Relaxed structures: AlInN2

In AlInN2, a fraction x of the Al atoms was replaced by Sc. Every composition used one cell of 12 atoms with 3 of these sites, and the atoms and the lattice relaxed.

AlInN2 (P3m1), relaxed in MS2 (VASP):
{"group": "P3m1", "cell": {"a": 3.3, "c": 5.464}, "sites": [["Al", "1a", 0, 0, 0.4956], ["In", "1b", "1/3", "2/3", 0.9942], ["N", "1a", 0, 0, 0.156], ["N", "1b", "1/3", "2/3", 0.5942]]}

ScAl2In3N6 (P31m), relaxed in MS2 (VASP):
{"group": "P31m", "cell": {"a": 5.871, "c": 5.444}, "sites": [["Al", "2b", "1/3", "2/3", 0.5013], ["In", "3c", 0, 0.3426, 0.003], ["N", "1a", 0, 0, 0.8747], ["N", "2b", "1/3", "2/3", 0.8446], ["N", "3c", 0, 0.3644, 0.404], ["Sc", "1a", 0, 0, 0.4924]]}

Sc2AlIn3N6 (P31m), relaxed in PBEsol (VASP):
{"group": "P31m", "cell": {"a": 6.0, "c": 5.434}, "sites": [["Al", "1a", 0, 0, 0.4979], ["In", "3c", 0, 0.3255, 0.0002], ["N", "1a", 0, 0, 0.8465], ["N", "2b", "1/3", "2/3", 0.8741], ["N", "3c", 0, 0.3095, 0.4], ["Sc", "2b", "1/3", "2/3", 0.4933]]}

ScInN2 (P3m1), relaxed in MS2 (VASP):
{"group": "P3m1", "cell": {"a": 3.565, "c": 5.469}, "sites": [["In", "1b", "1/3", "2/3", 0.997], ["N", "1a", 0, 0, 0.8768], ["N", "1b", "1/3", "2/3", 0.3968], ["Sc", "1a", 0, 0, 0.4894]]}
